Relaxed structures: Sc4ZrN5

Films of Sc4ZrN5 with (010) faces were cut to different thicknesses. Each has the bulk's composition, and bare surfaces. The in-plane lattice was held at the bulk's, and all atoms relaxed.

Sc4ZrN5 (Immm), relaxed in PBEsol:
{"group": "Immm", "cell": {"a": 3.17, "b": 4.478, "c": 15.852}, "sites": [["N", "2d", 0, 0.5, 0], ["N", "4j", 0, 0.5, 0.2], ["N", "4j", 0, 0.5, 0.4004], ["Sc", "4i", 0, 0, 0.2013], ["Sc", "4i", 0, 0, 0.3978], ["Zr", "2a", 0, 0, 0]]}

The (010) surface of Sc4ZrN5 (Immm), 4.5 Å film, relaxed in r2SCAN:
20
Lattice="15.9671 0 0 0 3.1927 0 0 0 15.2371" pbc="T T F"
N 3.188 0 6.544
N 6.396 0 6.536
N 9.571 0 6.536
N 12.779 0 6.544
Sc 1.643 1.596 6.534
Sc 14.324 1.596 6.534
N 0 0 6.589
Sc 4.779 1.596 6.557
Zr 7.984 1.596 6.583
Sc 11.188 1.596 6.557
N 7.984 1.596 8.648
Zr 0 0 8.654
Sc 3.204 0 8.68
Sc 6.341 0 8.703
Sc 9.626 0 8.703
Sc 12.763 0 8.68
N 1.587 1.596 8.701
N 4.796 1.596 8.693
N 11.171 1.596 8.693
N 14.38 1.596 8.701

The (010) surface of Sc4ZrN5 (Immm), 4.5 Å film, relaxed in PBEsol:
20
Lattice="15.8516 0 0 0 3.17 0 0 0 15.2371" pbc="T T F"
N 3.166 0 6.541
N 6.349 0 6.532
N 9.502 0 6.532
N 12.685 0 6.541
Sc 1.629 1.585 6.547
Sc 14.223 1.585 6.547
N 0 0 6.577
Sc 4.744 1.585 6.569
Zr 7.926 1.585 6.596
Sc 11.108 1.585 6.569
Zr 0 0 8.641
Sc 3.182 0 8.669
Sc 6.297 0 8.69
Sc 9.555 0 8.69
Sc 12.669 0 8.669
N 1.576 1.585 8.705
N 4.76 1.585 8.696
N 7.926 1.585 8.66
N 11.092 1.585 8.696
N 14.275 1.585 8.705

The (010) surface of Sc4ZrN5 (Immm), 6.7 Å film, relaxed in r2SCAN:
30
Lattice="15.9671 0 0 0 3.1927 0 0 0 17.4741" pbc="T T F"
N 0 0 6.535
N 3.188 0 6.512
N 6.404 0 6.484
N 9.563 0 6.484
N 12.779 0 6.512
Sc 1.621 1.596 6.531
Sc 14.346 1.596 6.531
Sc 4.766 1.596 6.556
Zr 7.984 1.596 6.596
Sc 11.201 1.596 6.556
Zr 0 0 8.737
Sc 3.205 0 8.737
Sc 6.34 0 8.737
Sc 9.627 0 8.737
Sc 12.762 0 8.737
N 1.594 1.596 8.737
N 4.785 1.596 8.737
N 7.984 1.596 8.737
N 11.182 1.596 8.737
N 14.373 1.596 8.737
N 0 0 10.939
Sc 1.621 1.596 10.943
Sc 4.766 1.596 10.918
Zr 7.984 1.596 10.878
Sc 11.201 1.596 10.918
Sc 14.346 1.596 10.943
N 3.188 0 10.962
N 6.404 0 10.99
N 9.563 0 10.99
N 12.779 0 10.962

The (010) surface of Sc4ZrN5 (Immm), 6.7 Å film, relaxed in PBEsol:
30
Lattice="15.8516 0 0 0 3.17 0 0 0 17.4741" pbc="T T F"
N 0 0 6.543
N 3.166 0 6.525
N 6.356 0 6.495
N 9.495 0 6.495
N 12.685 0 6.525
Sc 1.607 1.585 6.549
Sc 14.245 1.585 6.549
Sc 4.73 1.585 6.573
Zr 7.926 1.585 6.611
Sc 11.121 1.585 6.573
Zr 0 0 8.737
Sc 3.18 0 8.737
Sc 6.294 0 8.737
Sc 9.557 0 8.737
Sc 12.671 0 8.737
N 1.585 1.585 8.737
N 4.751 1.585 8.737
N 7.926 1.585 8.737
N 11.101 1.585 8.737
N 14.267 1.585 8.737
N 0 0 10.931
N 3.166 0 10.949
N 12.685 0 10.949
Sc 1.607 1.585 10.925
Sc 4.73 1.585 10.902
Zr 7.926 1.585 10.863
Sc 11.121 1.585 10.902
Sc 14.245 1.585 10.925
N 6.356 0 10.979
N 9.495 0 10.979

The (010) surface of Sc4ZrN5 (Immm), 8.9 Å film, relaxed in r2SCAN:
40
Lattice="15.9671 0 0 0 3.1927 0 0 0 19.7112" pbc="T T F"
N 0 0 6.533
N 3.199 0 6.502
N 6.416 0 6.48
N 9.552 0 6.48
N 12.768 0 6.502
Sc 1.615 1.596 6.535
Sc 4.751 1.596 6.546
Sc 11.216 1.596 6.546
Sc 14.352 1.596 6.535
Zr 7.984 1.596 6.576
Zr 0 0 8.73
Sc 3.202 0 8.733
Sc 6.338 0 8.738
Sc 9.629 0 8.738
Sc 12.765 0 8.733
N 1.597 1.596 8.716
N 4.79 1.596 8.706
N 7.984 1.596 8.683
N 11.177 1.596 8.706
N 14.37 1.596 8.716
N 0 0 11.028
N 3.193 0 11.005
N 6.387 0 10.995
N 9.58 0 10.995
N 12.774 0 11.005
Sc 1.646 1.596 10.973
Sc 4.782 1.596 10.979
Zr 7.984 1.596 10.982
Sc 11.185 1.596 10.979
Sc 14.321 1.596 10.973
Zr 0 0 13.135
Sc 3.233 0 13.165
Sc 6.369 0 13.176
Sc 9.598 0 13.176
Sc 12.735 0 13.165
N 1.568 1.596 13.231
N 4.785 1.596 13.209
N 7.984 1.596 13.179
N 11.183 1.596 13.209
N 14.399 1.596 13.231

The (010) surface of Sc4ZrN5 (Immm), 8.9 Å film, relaxed in PBEsol:
40
Lattice="15.8516 0 0 0 3.17 0 0 0 19.7112" pbc="T T F"
N 0 0 6.55
N 3.175 0 6.523
N 6.365 0 6.499
N 9.486 0 6.499
N 12.677 0 6.523
Sc 1.602 1.585 6.56
Sc 4.718 1.585 6.571
Zr 7.926 1.585 6.599
Sc 11.133 1.585 6.571
Sc 14.249 1.585 6.56
Zr 0 0 8.74
Sc 3.179 0 8.742
Sc 6.293 0 8.748
Sc 9.558 0 8.748
Sc 12.673 0 8.742
N 1.587 1.585 8.724
N 4.756 1.585 8.715
N 7.926 1.585 8.694
N 11.095 1.585 8.715
N 14.264 1.585 8.724
N 0 0 11.017
N 3.17 0 10.996
N 6.338 0 10.987
N 9.513 0 10.987
N 12.682 0 10.996
Sc 1.632 1.585 10.963
Sc 4.747 1.585 10.969
Zr 7.926 1.585 10.971
Sc 11.105 1.585 10.969
Sc 14.219 1.585 10.963
Zr 0 0 13.112
Sc 3.207 0 13.14
Sc 12.644 0 13.14
Sc 6.324 0 13.151
Sc 9.528 0 13.151
N 1.561 1.585 13.212
N 4.751 1.585 13.189
N 7.926 1.585 13.161
N 11.101 1.585 13.189
N 14.291 1.585 13.212
